Relaxed structures: Ga3Al4As6Sb

One point defect at a time was put into Ga3Al4As6Sb: Ga-on-Al antisite (site 1 of 4); Ga vacancy (site 2 of 3); Al interstitial. The perfect cell has 28 atoms. Its lattice was held, and the atoms relaxed.

Ga3Al4As6Sb (Imm2), relaxed in r2SCAN (VASP):
{"group": "Imm2", "cell": {"a": 4.065, "b": 4.066, "c": 40.11}, "sites": [["Al", "2a", 0, 0, 0.138], ["Al", "2a", 0, 0, 0.4285], ["Al", "2a", 0, 0, 0.568], ["Al", "2a", 0, 0, 0.8587], ["As", "2b", 0, 0.5, 0.0333], ["As", "2b", 0, 0.5, 0.324], ["As", "2b", 0, 0.5, 0.4632], ["As", "2b", 0, 0.5, 0.603], ["As", "2b", 0, 0.5, 0.7541], ["As", "2b", 0, 0.5, 0.8936], ["Ga", "2a", 0, 0, 0.289], ["Ga", "2a", 0, 0, 0.7192], ["Ga", "2a", 0, 0, 0.9983], ["Sb", "2b", 0, 0.5, 0.179]]}

Ga3Al4As6Sb (Imm2), relaxed in N12 (VASP):
{"group": "Imm2", "cell": {"a": 4.038, "b": 4.04, "c": 39.839}, "sites": [["Al", "2a", 0, 0, 0.1378], ["Al", "2a", 0, 0, 0.4285], ["Al", "2a", 0, 0, 0.5682], ["Al", "2a", 0, 0, 0.859], ["As", "2b", 0, 0.5, 0.0335], ["As", "2b", 0, 0.5, 0.3243], ["As", "2b", 0, 0.5, 0.4631], ["As", "2b", 0, 0.5, 0.603], ["As", "2b", 0, 0.5, 0.754], ["As", "2b", 0, 0.5, 0.8937], ["Ga", "2a", 0, 0, 0.2891], ["Ga", "2a", 0, 0, 0.719], ["Ga", "2a", 0, 0, 0.9983], ["Sb", "2b", 0, 0.5, 0.1785]]}

A neutral Ga-on-Al antisite (site 1 of 4) in Ga3Al4As6Sb (Imm2), 28-atom cell, relaxed in r2SCAN (VASP):
28
Lattice="4.0647 4.0661 0 4.0647 -4.0661 0 2.0323 2.033 -20.0548" pbc="T T T"
As 6.096 0 -18.718
As 6.098 4.066 -18.718
Al 4.065 0 -17.325
Al 4.065 4.066 -17.327
As 4.065 2.033 -15.923
As 8.129 2.033 -15.923
Al 2.032 2.033 -14.518
Al 6.097 2.033 -14.518
Sb 6.097 0 -12.876
Sb 6.097 4.066 -12.876
Ga 4.065 0 -11.262
Ga 4.065 4.066 -11.263
As 4.065 -2.033 -9.864
As 4.064 2.033 -9.864
Ga 2.032 2.033 -8.464
Ga 6.097 2.033 -8.465
As 2.032 -0.001 -7.059
As 6.097 0.001 -7.059
Al 4.065 0 -5.667
Al 4.065 4.066 -5.667
As 4.063 -2.033 -4.27
As 4.067 2.033 -4.27
Ga 2.032 2.033 -2.865
Al 6.097 2.033 -2.87
As 2.032 -0.002 -1.471
As 6.097 0.002 -1.471
Ga 4.065 0 -0.07
Ga 4.065 4.066 -0.07

A neutral Ga-on-Al antisite (site 1 of 4) in Ga3Al4As6Sb (Imm2), 28-atom cell, relaxed in PBEsol (VASP):
28
Lattice="4.0649 4.0659 0 4.0649 -4.0659 0 2.0325 2.0329 -20.0342" pbc="T T T"
As 6.095 0 -18.704
As 6.099 4.066 -18.704
Al 4.065 0 -17.307
Al 4.065 4.066 -17.31
As 4.065 2.034 -15.905
As 8.13 2.032 -15.905
Al 2.032 2.033 -14.499
Al 6.097 2.033 -14.499
Sb 6.097 0 -12.858
Sb 6.098 4.066 -12.858
Ga 4.065 4.066 -11.25
Ga 4.065 0 -11.25
As 4.065 -2.033 -9.855
As 4.065 2.033 -9.855
Ga 2.032 2.033 -8.457
Ga 6.097 2.033 -8.459
As 2.032 -0.002 -7.058
As 6.097 0.002 -7.058
Al 4.065 0 -5.662
Al 4.065 4.066 -5.662
As 4.067 -2.033 -4.264
As 4.063 2.033 -4.264
Ga 2.032 2.033 -2.861
Al 6.097 2.033 -2.866
As 2.033 0.001 -1.467
As 6.097 -0.001 -1.467
Ga 4.065 0 -0.07
Ga 4.065 4.066 -0.07

A neutral Ga-on-Al antisite (site 1 of 4) in Ga3Al4As6Sb (Imm2), 28-atom cell, relaxed in N12 (VASP):
28
Lattice="4.0384 4.0396 0 4.0384 -4.0396 0 2.0192 2.0198 -19.9193" pbc="T T T"
As 6.058 0 -18.579
As 6.057 4.04 -18.579
Al 4.038 0 -17.202
Al 4.038 4.04 -17.2
As 4.038 2.019 -15.815
As 8.077 2.02 -15.815
Al 2.019 2.02 -14.429
Al 6.058 2.02 -14.429
Sb 6.058 0 -12.809
Sb 6.057 4.04 -12.809
Ga 4.038 0 -11.197
Ga 4.038 4.04 -11.197
As 4.038 -2.02 -9.802
As 4.038 2.02 -9.802
Ga 2.019 2.02 -8.403
Ga 6.058 2.02 -8.404
As 2.019 -0.001 -7.002
As 6.058 0.001 -7.002
Al 4.038 0 -5.623
Al 4.038 4.04 -5.623
As 4.033 -2.02 -4.242
As 4.044 2.02 -4.242
Al 6.058 2.02 -2.853
Ga 2.019 2.02 -2.845
As 2.019 -0.008 -1.461
As 6.057 0.008 -1.461
Ga 4.038 0 -0.063
Ga 4.038 4.04 -0.063

A neutral Ga vacancy (site 2 of 3) in Ga3Al4As6Sb (Imm2), 28-atom cell, spin-polarized, relaxed in r2SCAN (VASP):
27
Lattice="4.0647 4.0661 0 4.0647 -4.0661 0 2.0323 2.033 -20.0548" pbc="T T T"
As 6.097 0 -18.728
As 6.097 4.067 -18.728
Al 4.065 0 -17.328
Al 4.065 4.066 -17.33
As 4.064 2.034 -15.909
As 8.13 2.032 -15.909
Al 2.032 2.033 -14.494
Al 6.097 2.033 -14.498
Sb 6.092 0.006 -12.821
Sb 6.102 4.06 -12.821
Ga 4.065 0 -11.116
Ga 4.065 4.066 -11.126
As 4.096 -2.036 -9.753
As 4.033 2.036 -9.753
Ga 6.097 2.033 -8.427
As 2.032 0.041 -7.144
As 6.098 -0.041 -7.144
Al 4.065 0 -5.763
Al 4.065 4.066 -5.762
As 4.061 -2.032 -4.32
As 4.068 2.032 -4.32
Al 2.032 2.033 -2.92
Al 6.097 2.033 -2.922
As 2.033 0 -1.506
As 6.097 0 -1.506
Ga 4.065 0 -0.097
Ga 4.065 4.066 -0.098

A neutral Ga vacancy (site 2 of 3) in Ga3Al4As6Sb (Imm2), 28-atom cell, spin-polarized, relaxed in PBEsol (VASP):
27
Lattice="4.0649 4.0659 0 4.0649 -4.0659 0 2.0325 2.0329 -20.0342" pbc="T T T"
As 6.095 0.002 -18.713
As 6.099 4.064 -18.713
Al 4.065 0 -17.294
Al 4.065 4.066 -17.3
As 4.054 2.035 -15.858
As 8.141 2.03 -15.858
Al 6.097 2.033 -14.454
Al 2.032 2.033 -14.408
Sb 6.088 0.027 -12.734
Sb 6.107 4.039 -12.734
Ga 4.065 0 -11.019
Ga 4.065 4.066 -11.046
As 4.177 -2.044 -9.644
As 3.953 2.044 -9.644
Ga 6.097 2.033 -8.41
As 6.104 -0.137 -7.257
As 2.026 0.137 -7.257
Al 4.065 0 -5.843
Al 4.065 4.066 -5.831
As 4.048 -2.029 -4.379
As 4.082 2.029 -4.379
Al 2.032 2.033 -2.976
Al 6.097 2.033 -2.951
As 2.031 0.006 -1.528
As 6.099 -0.006 -1.528
Ga 4.065 0 -0.115
Ga 4.065 4.066 -0.11

A neutral Ga vacancy (site 2 of 3) in Ga3Al4As6Sb (Imm2), 28-atom cell, spin-polarized, relaxed in N12 (VASP) (doubtful):
27
Lattice="4.0384 4.0396 0 4.0384 -4.0396 0 2.0192 2.0198 -19.9193" pbc="T T T"
As 6.057 0 -18.59
As 6.058 4.039 -18.59
Al 4.038 0 -17.204
Al 4.038 4.04 -17.207
As 4.036 2.022 -15.804
As 8.079 2.018 -15.804
Al 2.019 2.02 -14.405
Al 6.058 2.02 -14.414
Sb 6.049 0.009 -12.762
Sb 6.066 4.031 -12.762
Ga 4.038 0 -11.053
Ga 4.038 4.04 -11.068
As 4.088 -2.025 -9.698
As 3.989 2.025 -9.698
Ga 6.058 2.02 -8.388
As 2.017 0.043 -7.079
As 6.059 -0.043 -7.079
Al 4.038 0 -5.707
Al 4.038 4.04 -5.703
As 4.039 -2.017 -4.279
As 4.038 2.017 -4.279
Al 2.019 2.02 -2.891
Al 6.058 2.02 -2.9
As 2.018 -0.002 -1.496
As 6.059 0.002 -1.496
Ga 4.038 0 -0.091
Ga 4.038 4.04 -0.09

A neutral Al interstitial in Ga3Al4As6Sb (Imm2), 28-atom cell, relaxed in r2SCAN (VASP):
29
Lattice="4.0647 4.0661 0 4.0647 -4.0661 0 2.0323 2.033 -20.0548" pbc="T T T"
As 6.097 0 -18.799
As 6.097 4.066 -18.797
Al 4.066 0.019 -17.443
Al 4.064 4.047 -17.443
As 8.129 2.033 -16.086
As 4.065 2.033 -16.016
Al 6.04 -2.049 -14.654
Al 6.154 2.049 -14.654
Sb 6.097 0 -12.947
Al 4.065 2.033 -12.853
Sb 6.097 4.066 -12.903
Ga 4.082 -0.098 -11.15
Ga 8.112 0.098 -11.15
As 4.065 2.033 -9.798
As 4.065 -2.033 -9.676
Ga 2.07 2.031 -8.338
Ga 6.06 2.035 -8.338
As 2.032 0 -6.966
As 6.097 0 -6.969
Al 4.065 -0.005 -5.597
Al 8.129 0.005 -5.597
As 4.065 -2.033 -4.226
As 4.065 2.033 -4.236
Al 2.036 2.031 -2.86
Al 6.094 2.035 -2.86
As 2.032 0 -1.495
As 6.097 0 -1.501
Ga 4.068 0.001 -0.124
Ga 8.126 -0.001 -0.124

A neutral Al interstitial in Ga3Al4As6Sb (Imm2), 28-atom cell, relaxed in PBEsol (VASP):
29
Lattice="4.0649 4.0659 0 4.0649 -4.0659 0 2.0325 2.0329 -20.0342" pbc="T T T"
As 6.097 0 -18.769
As 6.097 4.066 -18.773
Al 4.064 0.051 -17.405
Al 4.066 4.015 -17.405
As 8.13 2.033 -16.1
As 4.065 2.033 -15.909
Al 5.992 -2.046 -14.627
Al 6.203 2.046 -14.627
Sb 6.097 0 -12.901
Sb 6.097 4.066 -12.873
Al 4.065 2.033 -12.814
Ga 4.077 -0.161 -11.119
Ga 8.118 0.161 -11.119
As 4.065 2.033 -9.886
As 4.065 -2.033 -9.607
Ga 2.11 2.03 -8.358
Ga 6.02 2.036 -8.358
As 2.032 0 -6.99
As 6.097 0 -6.998
Al 4.068 -0.022 -5.614
Al 8.126 0.022 -5.614
As 4.065 2.033 -4.267
As 4.065 -2.033 -4.224
Al 2.044 2.025 -2.867
Al 6.086 2.041 -2.867
As 2.032 0 -1.479
As 6.097 0 -1.508
Ga 4.08 -0.003 -0.121
Ga 8.114 0.003 -0.121

A neutral Al interstitial in Ga3Al4As6Sb (Imm2), 28-atom cell, relaxed in N12 (VASP):
29
Lattice="4.0384 4.0396 0 4.0384 -4.0396 0 2.0192 2.0198 -19.9193" pbc="T T T"
As 6.058 0 -18.657
As 6.058 4.04 -18.656
Al 4.039 0.016 -17.312
Al 4.038 4.024 -17.312
As 8.077 2.02 -15.966
As 4.038 2.02 -15.899
Al 6.011 -2.044 -14.56
Al 6.104 2.044 -14.56
Sb 6.058 0 -12.875
Sb 6.058 4.04 -12.82
Al 4.038 2.02 -12.745
Ga 4.061 -0.125 -11.083
Ga 8.054 0.125 -11.083
As 4.038 2.02 -9.793
As 4.038 -2.02 -9.595
Ga 2.072 2.018 -8.286
Ga 6.004 2.022 -8.286
As 2.019 0 -6.913
As 6.058 0 -6.916
Al 4.039 -0.01 -5.555
Al 8.076 0.01 -5.555
As 4.038 -2.02 -4.194
As 4.038 2.02 -4.214
Al 2.024 2.018 -2.845
Al 6.052 2.022 -2.845
As 2.019 0 -1.491
As 6.058 0 -1.496
Ga 4.041 0 -0.119
Ga 8.074 0 -0.119
